Relaxed structures: Mo3ReS5Se3

Biaxial strain was applied to Mo3ReS5Se3 in the (0001) plane. Positive strain is tensile. The atoms and the rest of the lattice relaxed, so that the only stress is the imposed one.

Mo3ReS5Se3 (P3m1), spin-polarized, unstable to distortion according to a learned potential, relaxed in PBE+D3(BJ) (VASP):
{"group": "P3m1", "cell": {"a": 3.212, "c": 24.377}, "sites": [["Mo", "1b", "1/3", "2/3", 0.8718], ["Mo", "1c", "2/3", "1/3", 0.1255], ["Mo", "1c", "2/3", "1/3", 0.6181], ["Re", "1b", "1/3", "2/3", 0.3771], ["S", "1b", "1/3", "2/3", 0.0628], ["S", "1b", "1/3", "2/3", 0.5554], ["S", "1c", "2/3", "1/3", 0.315], ["S", "1c", "2/3", "1/3", 0.4388], ["S", "1c", "2/3", "1/3", 0.809], ["Se", "1b", "1/3", "2/3", 0.1959], ["Se", "1b", "1/3", "2/3", 0.6884], ["Se", "1c", "2/3", "1/3", 0.9421]]}

Mo3ReS5Se3 (P3m1), -1.6% biaxial strain in the (0001) plane, relaxed in PBE+D3(BJ) (VASP):
{"group": "P3m1", "cell": {"a": 3.16, "c": 24.54}, "sites": [["Mo", "1b", "1/3", "2/3", 0.8717], ["Mo", "1c", "2/3", "1/3", 0.1254], ["Mo", "1c", "2/3", "1/3", 0.6182], ["Re", "1b", "1/3", "2/3", 0.3772], ["S", "1b", "1/3", "2/3", 0.0623], ["S", "1b", "1/3", "2/3", 0.5552], ["S", "1c", "2/3", "1/3", 0.3137], ["S", "1c", "2/3", "1/3", 0.4401], ["S", "1c", "2/3", "1/3", 0.8087], ["Se", "1b", "1/3", "2/3", 0.1962], ["Se", "1b", "1/3", "2/3", 0.6889], ["Se", "1c", "2/3", "1/3", 0.9424]]}

Mo3ReS5Se3 (P3m1), -0.8% biaxial strain in the (0001) plane, relaxed in PBE+D3(BJ) (VASP):
{"group": "P3m1", "cell": {"a": 3.186, "c": 24.448}, "sites": [["Mo", "1b", "1/3", "2/3", 0.8718], ["Mo", "1c", "2/3", "1/3", 0.1255], ["Mo", "1c", "2/3", "1/3", 0.6181], ["Re", "1b", "1/3", "2/3", 0.3771], ["S", "1b", "1/3", "2/3", 0.0626], ["S", "1b", "1/3", "2/3", 0.5552], ["S", "1c", "2/3", "1/3", 0.3144], ["S", "1c", "2/3", "1/3", 0.4395], ["S", "1c", "2/3", "1/3", 0.8089], ["Se", "1b", "1/3", "2/3", 0.1961], ["Se", "1b", "1/3", "2/3", 0.6886], ["Se", "1c", "2/3", "1/3", 0.9423]]}

Mo3ReS5Se3 (P3m1), +0.8% biaxial strain in the (0001) plane, spin-polarized, relaxed in PBE+D3(BJ) (VASP):
{"group": "P3m1", "cell": {"a": 3.237, "c": 24.307}, "sites": [["Mo", "1b", "1/3", "2/3", 0.8718], ["Mo", "1c", "2/3", "1/3", 0.1256], ["Mo", "1c", "2/3", "1/3", 0.6181], ["Re", "1b", "1/3", "2/3", 0.377], ["S", "1b", "1/3", "2/3", 0.063], ["S", "1b", "1/3", "2/3", 0.5556], ["S", "1c", "2/3", "1/3", 0.3156], ["S", "1c", "2/3", "1/3", 0.4382], ["S", "1c", "2/3", "1/3", 0.8092], ["Se", "1b", "1/3", "2/3", 0.1958], ["Se", "1b", "1/3", "2/3", 0.6883], ["Se", "1c", "2/3", "1/3", 0.9419]]}

Mo3ReS5Se3 (P3m1), +1.6% biaxial strain in the (0001) plane, spin-polarized, relaxed in PBE+D3(BJ) (VASP):
{"group": "P3m1", "cell": {"a": 3.263, "c": 24.243}, "sites": [["Mo", "1b", "1/3", "2/3", 0.8718], ["Mo", "1c", "2/3", "1/3", 0.1256], ["Mo", "1c", "2/3", "1/3", 0.6181], ["Re", "1b", "1/3", "2/3", 0.3769], ["S", "1b", "1/3", "2/3", 0.0632], ["S", "1b", "1/3", "2/3", 0.5557], ["S", "1c", "2/3", "1/3", 0.3161], ["S", "1c", "2/3", "1/3", 0.4377], ["S", "1c", "2/3", "1/3", 0.8094], ["Se", "1b", "1/3", "2/3", 0.1956], ["Se", "1b", "1/3", "2/3", 0.6881], ["Se", "1c", "2/3", "1/3", 0.9418]]}

Mo3ReS5Se3 (P3m1), +1.6% biaxial strain in the (0001) plane, other dimensions held, spin-polarized, relaxed in PBE+D3(BJ) (VASP):
{"group": "P3m1", "cell": {"a": 3.263, "c": 24.377}, "sites": [["Mo", "1b", "1/3", "2/3", 0.8718], ["Mo", "1c", "2/3", "1/3", 0.1256], ["Mo", "1c", "2/3", "1/3", 0.6181], ["Re", "1b", "1/3", "2/3", 0.377], ["S", "1b", "1/3", "2/3", 0.0635], ["S", "1b", "1/3", "2/3", 0.5561], ["S", "1c", "2/3", "1/3", 0.3165], ["S", "1c", "2/3", "1/3", 0.4374], ["S", "1c", "2/3", "1/3", 0.8097], ["Se", "1b", "1/3", "2/3", 0.1952], ["Se", "1b", "1/3", "2/3", 0.6878], ["Se", "1c", "2/3", "1/3", 0.9414]]}
